Relaxed structures: Pt9ZnIn2

One point defect at a time was put into Pt9ZnIn2: Pt-on-In antisite; Pt vacancy (site 1 of 4); In-on-Pt antisite (site 3 of 4). The perfect cell has 24 atoms. Its lattice was held, and the atoms relaxed.

Pt9ZnIn2 (P4/mmm), relaxed in r2SCAN:
{"group": "P4/mmm", "cell": {"a": 3.979, "c": 11.908}, "sites": [["In", "2h", 0.5, 0.5, 0.3288], ["Pt", "1a", 0, 0, 0], ["Pt", "2e", 0, 0.5, 0.5], ["Pt", "2g", 0, 0, 0.3296], ["Pt", "4i", 0, 0.5, 0.1581], ["Zn", "1c", 0.5, 0.5, 0]]}

A neutral Pt-on-In antisite in Pt9ZnIn2 (P4/mmm), 24-atom cell, relaxed in r2SCAN:
{"group": "I4mm", "cell": {"a": 5.627, "c": 23.815}, "sites": [["In", "2a", 0, 0, 0.3359], ["In", "2a", 0, 0, 0.6646], ["In", "2a", 0, 0, 0.8338], ["Pt", "2a", 0, 0, 0.1646], ["Pt", "4b", 0, 0.5, 0], ["Pt", "4b", 0, 0.5, 0.1645], ["Pt", "4b", 0, 0.5, 0.3353], ["Pt", "8c", 0.247, 0.247, 0.0801], ["Pt", "8c", 0.2474, 0.2474, 0.2491], ["Pt", "8c", 0.2498, 0.2498, 0.9208], ["Zn", "2a", 0, 0, 0.5021], ["Zn", "2a", 0, 0, 0.9994]]}

A neutral Pt-on-In antisite in Pt9ZnIn2 (P4/mmm), 24-atom cell, relaxed in PBEsol:
{"group": "I4mm", "cell": {"a": 5.599, "c": 23.676}, "sites": [["In", "2a", 0, 0, 0.336], ["In", "2a", 0, 0, 0.6645], ["In", "2a", 0, 0, 0.8339], ["Pt", "2a", 0, 0, 0.1646], ["Pt", "4b", 0, 0.5, 0.0001], ["Pt", "4b", 0, 0.5, 0.1645], ["Pt", "4b", 0, 0.5, 0.3351], ["Pt", "8c", 0.2468, 0.2468, 0.0803], ["Pt", "8c", 0.2472, 0.2472, 0.2489], ["Pt", "8c", 0.2498, 0.2498, 0.9208], ["Zn", "2a", 0, 0, 0.5019], ["Zn", "2a", 0, 0, 0.9995]]}

A neutral Pt vacancy (site 1 of 4) in Pt9ZnIn2 (P4/mmm), 24-atom cell, relaxed in r2SCAN:
{"group": "I4/mmm", "cell": {"a": 5.627, "c": 23.815}, "sites": [["In", "8g", 0, 0.5, 0.1628], ["Pt", "2b", 0, 0, 0.5], ["Pt", "4e", 0, 0, 0.1633], ["Pt", "4e", 0, 0, 0.3351], ["Pt", "8f", 0.25, 0.25, 0.25], ["Pt", "16m", 0.2455, 0.2455, 0.0764], ["Zn", "4c", 0, 0.5, 0]]}

A neutral Pt vacancy (site 1 of 4) in Pt9ZnIn2 (P4/mmm), 24-atom cell, relaxed in PBEsol:
{"group": "I4/mmm", "cell": {"a": 5.599, "c": 23.676}, "sites": [["In", "8g", 0, 0.5, 0.1628], ["Pt", "2b", 0, 0, 0.5], ["Pt", "4e", 0, 0, 0.1633], ["Pt", "4e", 0, 0, 0.3353], ["Pt", "8f", 0.25, 0.25, 0.25], ["Pt", "16m", 0.2456, 0.2456, 0.0765], ["Zn", "4c", 0, 0.5, 0]]}

A neutral In-on-Pt antisite (site 3 of 4) in Pt9ZnIn2 (P4/mmm), 24-atom cell, relaxed in r2SCAN:
{"group": "I4mm", "cell": {"a": 5.627, "c": 23.815}, "sites": [["In", "2a", 0, 0, 0.1661], ["In", "4b", 0, 0.5, 0.164], ["In", "4b", 0, 0.5, 0.3362], ["Pt", "2a", 0, 0, 0.3348], ["Pt", "2a", 0, 0, 0.4998], ["Pt", "2a", 0, 0, 0.6646], ["Pt", "2a", 0, 0, 0.8365], ["Pt", "2a", 0, 0, 0.9998], ["Pt", "8c", 0.2487, 0.2487, 0.7497], ["Pt", "8c", 0.2496, 0.2496, 0.421], ["Pt", "8c", 0.2497, 0.2497, 0.0793], ["Zn", "4b", 0, 0.5, 0.4992]]}

A neutral In-on-Pt antisite (site 3 of 4) in Pt9ZnIn2 (P4/mmm), 24-atom cell, relaxed in PBEsol:
{"group": "I4mm", "cell": {"a": 5.599, "c": 23.676}, "sites": [["In", "2a", 0, 0, 0.166], ["In", "4b", 0, 0.5, 0.1641], ["In", "4b", 0, 0.5, 0.3363], ["Pt", "2a", 0, 0, 0.3347], ["Pt", "2a", 0, 0, 0.4997], ["Pt", "2a", 0, 0, 0.6647], ["Pt", "2a", 0, 0, 0.8365], ["Pt", "2a", 0, 0, 0.9997], ["Pt", "8c", 0.2486, 0.2486, 0.7499], ["Pt", "8c", 0.2496, 0.2496, 0.4209], ["Pt", "8c", 0.25, 0.25, 0.0791], ["Zn", "4b", 0, 0.5, 0.4992]]}
